CdPbSi2O7 (C2)

This crystal was derived from CdSnSi2O7 (C2; itself made from In2Si2O7 by substitution) by replacing Sn by Pb.

Structure relaxed by PBE in the program VASP. Also run on that structure: G0W0@PBEsol (VASP). Relaxed separately: the machine-learned potential MACE-MPA-0.

Computing times, on virtual CPUs of a shared server
Method | k-points | One run
PBE (VASP) | 5×5×6 | 4.1 min on 2 CPUs
r2SCAN (VASP) | 5×5×6 | 3.9 min on 4 CPUs
PBE0 (VASP) | 3×3×3 | 4 min on 12 CPUs
G0W0@PBEsol (VASP) | 2×2×3 | 11 min on 16 CPUs
MACE-MPA-0 | n/a | under 1 s on 1 CPU
One run is the wall time to compute the 11-atom cell from scratch, at fixed geometry with those k-points, plus any analysis of its bands, orbitals and charges, which differs between methods.

The G0W0@PBEsol k-mesh misses a band edge, which was reached by a step of 0.11 eV along the PBE bands. Spin-orbit coupling is left out of the properties listed below, though the crystal holds Pb.

The crystal is monoclinic (C2). Its primitive cell in POSCAR format:
CdPbSi2O7
1.0
-5.6366 0.0433 0.0018
1.3232 -5.4793 0.0018
0.644 0.8116 4.664
O Si Cd Pb
7 2 1 1
Direct
0.9008 0.6019 0.7836
0.3981 0.0992 0.2164
0.056 0.3673 0.2348
0.6327 0.944 0.7652
0.0343 0.9657 0.5
0.6153 0.6236 0.287
0.3764 0.3847 0.713
0.2153 0.2088 0.4131
0.7912 0.7847 0.5869
0.2964 0.7036 0
0.6836 0.3164 0

At 0 K, MACE-MPA-0 finds no imaginary vibration in a supercell of 22 atoms.

Band gap (eV): PBE gives 1.09, G0W0@PBEsol gives 2.30
Formation energy (eV/atom): PBE gives −1.939, MACE-MPA-0 gives −2.102
Volume per atom (Å³): PBE gives 13.07, MACE-MPA-0 gives 13.10
Bulk modulus (GPa): MACE-MPA-0 gives 118
Harmonic-mean electron mass (m_e): PBE gives 0.363
Harmonic-mean hole mass (m_e): PBE gives 1.68

In PBE the gap is indirect; the valence edge is mainly O p; the conduction edge is mainly Pb s, O p and O s. The hybrid PBE0 in the program VASP disagrees on the band gap, giving 3.19 eV.